Computed properties of Hf3ZrGe4Sb4 (I4mm)

Hf3ZrGe4Sb4 was modelled from HfGeSb (P4/nmm) by replacing 25% of the Hf by Zr in an ordered pattern.

Method
r2SCAN: meta-GGA DFT, gave the structure
PBEsol: plane-wave DFT, relaxed for itself
PET-OMAD-S: machine-learned potential, relaxed for itself

Computing times, on virtual CPUs of a shared AMD EPYC server
Method | k-points | One run
r2SCAN | 6×6×6 | 2 min on 1 CPU
PBEsol | 6×6×6 | 73 s on 1 CPU
r2SCAN+SOC | 6×6×6 | 77 s on 4 CPUs
PET-OMAD-S | n/a | under 1 s on 1 CPU
One run is the wall time to compute the 12-atom cell from scratch, at fixed geometry with those k-points, plus any analysis of its bands, orbitals and charges, which differs between methods.

The density of states is a broadened average over interpolated bands, and can be 20% or more from the value at the Fermi level itself.

Properties
Formation energy (eV/atom): r2SCAN gives −0.553, PBEsol gives −0.594, PET-OMAD-S gives −0.595
Volume per atom (Å³): r2SCAN gives 20.83, PBEsol gives 20.29, PET-OMAD-S gives 20.31
Bulk modulus (GPa): PBEsol gives 111, PET-OMAD-S gives 104
Density of states within 0.4 eV of E_F (states/eV per atom): r2SCAN gives 0.32, PBEsol gives 0.34
Shear modulus (GPa): PBEsol gives 80, PET-OMAD-S gives 71
Debye temperature from elasticity (K): PBEsol gives 349, PET-OMAD-S gives 330

It has no band gap in r2SCAN, and the states at the Fermi level are mainly Hf d and Sb p.

Stability
At 0 K, r2SCAN finds no imaginary vibration at the zone centre.

Structure
Tetragonal, I4mm (No. 107), with a = 5.382 Å, c = 17.254 Å
Ge 8c (0.249, 0.249, 0.2496)
Sb 2a (0, 0, 0.0565), 2a (0, 0, 0.5567), 4b (0, 1/2, 0.4442)
Zr 2a (0, 0, 0.8746)
Hf 2a (0, 0, 0.3745), 4b (0, 1/2, 0.1255)